Crystal record: Ta3Nb3C2B4 (P-3m1)

This crystal was derived from Ta3Nb3C2N4 (P-3m1; itself made from NbN by substitution) by replacing N by As, then replacing As by B.

How was it computed?
The geometry is from r2SCAN (VASP, 520 eV cutoff) under symmetry constraints. Values from the machine-learned potential MACE-MPA-0 follow a separate relaxation.

Computing times, on virtual CPUs of a shared server
Method | k-points | One run
r2SCAN (VASP) | 12×12×2 | not given
r2SCAN (GPAW) | 12×12×2 | 2.5 min on 8 CPUs
MACE-MPA-0 | n/a | under 1 s on 1 CPU
One run is the wall time to compute the 12-atom cell from scratch, at fixed geometry with those k-points, plus any analysis of its bands, orbitals and charges, which differs between methods.

The cell's proportions changed by 27% as it relaxed. The density of states is a broadened average over interpolated bands, and can be 20% or more from the value at the Fermi level itself. The formation energy's elemental references include diamond-cubic C.

Where are the atoms?
data_Ta3Nb3C2B4
_symmetry_space_group_name_H-M 'P-3m1'
_symmetry_Int_Tables_number 164
_cell_length_a 3.219
_cell_length_b 3.219
_cell_length_c 15.801
_cell_angle_alpha 90
_cell_angle_beta 90
_cell_angle_gamma 120
loop_
_atom_site_label
_atom_site_fract_x
_atom_site_fract_y
_atom_site_fract_z
C1 0.6667 0.3333 0.0813
B1 0.3333 0.6667 0.4158
B2 0 0 0.2477
Nb1 0.3333 0.6667 0.1626
Nb2 0 0 0
Ta1 0.6667 0.3333 0.3314
Ta2 0 0 0.5

What does the calculation predict?
Formation energy (eV/atom): r2SCAN gives −0.686, MACE-MPA-0 gives −0.614
Volume per atom (Å³): r2SCAN gives 11.81, MACE-MPA-0 gives 11.92
Bulk modulus (GPa): MACE-MPA-0 gives 309
Density of states within 0.4 eV of E_F (states/eV per atom): r2SCAN gives 0.31

It has no band gap in r2SCAN, and the states at the Fermi level are mainly Nb d and Ta d.

What is known of its stability?
At 0 K, MACE-MPA-0 finds no imaginary vibration in a supercell of 48 atoms.